Relaxed structures: WVS4

Biaxial strain was applied to a sheet of WVS4 in its plane. Positive strain is tensile. Only the atoms relaxed in the strained cells.

A sheet of WVS4, -3% biaxial strain in its plane, relaxed in PBE (VASP):
6
Lattice="5.3693 0 0 0 3.0926 0 0 0 16.0546" pbc="T T F"
S 3.632 0 6.483
S 0.869 1.546 6.468
W 1.826 0 8.025
V 4.456 1.546 8.025
S 3.632 0 9.568
S 0.869 1.546 9.582

A sheet of WVS4, -1.5% biaxial strain in its plane, relaxed in PBE (VASP):
6
Lattice="5.4524 0 0 0 3.1404 0 0 0 16.0546" pbc="T T F"
S 3.685 0 6.501
S 0.886 1.57 6.485
W 1.851 0 8.025
V 4.528 1.57 8.025
S 3.685 0 9.55
S 0.886 1.57 9.565

A sheet of WVS4, +1.5% biaxial strain in its plane, relaxed in PBE (VASP):
6
Lattice="5.6184 0 0 0 3.2361 0 0 0 16.0546" pbc="T T F"
S 3.79 0 6.533
S 0.92 1.618 6.517
W 1.904 0 8.025
V 4.669 1.618 8.025
S 3.79 0 9.518
S 0.92 1.618 9.534

A sheet of WVS4, +3% biaxial strain in its plane, relaxed in PBE (VASP):
6
Lattice="5.7015 0 0 0 3.2839 0 0 0 16.0546" pbc="T T F"
S 3.842 0 6.547
S 0.938 1.642 6.53
W 1.929 0 8.025
V 4.74 1.642 8.025
S 3.842 0 9.503
S 0.938 1.642 9.52
